Relaxed structures: BaMnP2Se8

In BaMnP2Se8, one P atom in 6 was replaced by Si or Sb. All runs used one cell of 36 atoms, in which the atoms and the lattice relaxed.

BaMnP2Se8 (P-3), spin-polarized, relaxed in r2SCAN+rVV10:
{"group": "P-3", "cell": {"a": 6.178, "c": 8.903}, "sites": [["Ba", "1a", 0, 0, 0], ["Mn", "1b", 0, 0, 0.5], ["P", "2d", "1/3", "2/3", 0.2657], ["Se", "2d", "1/3", "2/3", 0.0232], ["Se", "6g", 0.0176, 0.6877, 0.6699]]}

Si substituting for P in BaMnP2Se8 (P-3), 1 in 6, spin-polarized, relaxed in r2SCAN:
{"group": "R3", "cell": {"a": 10.799, "c": 26.981}, "sites": [["Ba", "9b", 0.0043, 0.668, 0.6678], ["Mn", "9b", 0.0028, 0.6681, 0.8321], ["P", "3a", 0, 0, 0.0896], ["P", "3a", 0, 0, 0.4225], ["P", "9b", 0.0033, 0.3355, 0.2435], ["Se", "3a", 0, 0, 0.009], ["Se", "3a", 0, 0, 0.3421], ["Se", "3a", 0, 0, 0.6727], ["Se", "9b", 0.0102, 0.3393, 0.3242], ["Se", "9b", 0.0959, 0.5534, 0.4427], ["Se", "9b", 0.0992, 0.5544, 0.1092], ["Se", "9b", 0.1011, 0.5481, 0.7783], ["Se", "9b", 0.2091, 0.7669, 0.8924], ["Se", "9b", 0.2093, 0.7644, 0.2226], ["Se", "9b", 0.2122, 0.7679, 0.5565], ["Si", "3a", 0, 0, 0.756]]}

Si substituting for P in BaMnP2Se8 (P-3), 1 in 6, spin-polarized, relaxed in PBEsol:
{"group": "R3", "cell": {"a": 10.552, "c": 26.336}, "sites": [["Ba", "9b", 0.003, 0.6684, 0.3346], ["Mn", "9b", 0.0022, 0.6674, 0.4985], ["P", "3a", 0, 0, 0.0898], ["P", "3a", 0, 0, 0.7569], ["P", "9b", 0.0015, 0.3347, 0.9098], ["Se", "3a", 0, 0, 0.0073], ["Se", "3a", 0, 0, 0.3367], ["Se", "3a", 0, 0, 0.6743], ["Se", "9b", 0.0062, 0.3367, 0.9926], ["Se", "9b", 0.0901, 0.5466, 0.1103], ["Se", "9b", 0.0915, 0.5466, 0.7775], ["Se", "9b", 0.0936, 0.5421, 0.4462], ["Se", "9b", 0.2078, 0.7589, 0.5571], ["Se", "9b", 0.2083, 0.758, 0.8887], ["Se", "9b", 0.2092, 0.7592, 0.2225], ["Si", "3a", 0, 0, 0.4217]]}

Si substituting for P in BaMnP2Se8 (P-3), 1 in 6, spin-polarized, relaxed in r2SCAN+rVV10:
{"group": "R3", "cell": {"a": 10.71, "c": 26.628}, "sites": [["Ba", "9b", 0.0002, 0.6706, 0.3324], ["Mn", "9b", 0.0011, 0.6651, 0.8344], ["P", "3a", 0, 0, 0.2445], ["P", "3a", 0, 0, 0.9114], ["P", "9b", 0.0011, 0.3311, 0.7557], ["Se", "3a", 0, 0, 0.3261], ["Se", "3a", 0, 0, 0.6625], ["Se", "3a", 0, 0, 0.9928], ["Se", "9b", 0.0042, 0.3267, 0.6739], ["Se", "9b", 0.0961, 0.8778, 0.7774], ["Se", "9b", 0.0988, 0.878, 0.1076], ["Se", "9b", 0.0997, 0.8811, 0.4436], ["Se", "9b", 0.2106, 0.7829, 0.2242], ["Se", "9b", 0.2124, 0.4328, 0.8884], ["Se", "9b", 0.2134, 0.7824, 0.5573], ["Si", "3a", 0, 0, 0.5781]]}

Sb substituting for P in BaMnP2Se8 (P-3), 1 in 6, spin-polarized, relaxed in r2SCAN:
{"group": "R3", "cell": {"a": 10.891, "c": 27.213}, "sites": [["Ba", "9b", 0.0014, 0.6679, 0.9993], ["Mn", "9b", 0.0015, 0.6605, 0.167], ["P", "3a", 0, 0, 0.4234], ["P", "3a", 0, 0, 0.7557], ["P", "9b", 0.0014, 0.3318, 0.2438], ["Sb", "3a", 0, 0, 0.09], ["Se", "3a", 0, 0, 0.0002], ["Se", "3a", 0, 0, 0.3442], ["Se", "3a", 0, 0, 0.6764], ["Se", "9b", 0.0008, 0.3372, 0.9899], ["Se", "9b", 0.0721, 0.5418, 0.7774], ["Se", "9b", 0.102, 0.549, 0.1116], ["Se", "9b", 0.1022, 0.5607, 0.4432], ["Se", "9b", 0.2079, 0.7646, 0.2254], ["Se", "9b", 0.2097, 0.7675, 0.8891], ["Se", "9b", 0.2139, 0.7713, 0.5567]]}

Sb substituting for P in BaMnP2Se8 (P-3), 1 in 6, spin-polarized, relaxed in PBEsol:
{"group": "R3", "cell": {"a": 10.65, "c": 26.443}, "sites": [["Ba", "9b", 0.0011, 0.6673, 0.0008], ["Mn", "9b", 0.0085, 0.6731, 0.4991], ["P", "3a", 0, 0, 0.5769], ["P", "3a", 0, 0, 0.91], ["P", "9b", 0.0039, 0.3362, 0.7564], ["Sb", "3a", 0, 0, 0.2435], ["Se", "3a", 0, 0, 0.3364], ["Se", "3a", 0, 0, 0.6586], ["Se", "3a", 0, 0, 0.9917], ["Se", "9b", 0.0042, 0.3355, 0.6745], ["Se", "9b", 0.0909, 0.8752, 0.7755], ["Se", "9b", 0.0924, 0.8753, 0.1122], ["Se", "9b", 0.0993, 0.8831, 0.4449], ["Se", "9b", 0.1954, 0.798, 0.8885], ["Se", "9b", 0.2068, 0.7785, 0.2217], ["Se", "9b", 0.2101, 0.4282, 0.5541]]}

Sb substituting for P in BaMnP2Se8 (P-3), 1 in 6, spin-polarized, relaxed in r2SCAN+rVV10:
{"group": "R3", "cell": {"a": 10.787, "c": 26.798}, "sites": [["Ba", "9b", 0, 0.6678, 0.6659], ["Mn", "9b", 0.0017, 0.6614, 0.5006], ["P", "3a", 0, 0, 0.0881], ["P", "3a", 0, 0, 0.7552], ["P", "9b", 0.0009, 0.3321, 0.5783], ["Sb", "3a", 0, 0, 0.4224], ["Se", "3a", 0, 0, 0.0074], ["Se", "3a", 0, 0, 0.3312], ["Se", "3a", 0, 0, 0.6747], ["Se", "9b", 0.0005, 0.3349, 0.3258], ["Se", "9b", 0.0705, 0.5369, 0.1107], ["Se", "9b", 0.1004, 0.5465, 0.4443], ["Se", "9b", 0.1006, 0.5562, 0.7765], ["Se", "9b", 0.212, 0.7635, 0.559], ["Se", "9b", 0.2138, 0.7663, 0.2225], ["Se", "9b", 0.2168, 0.7693, 0.8899]]}
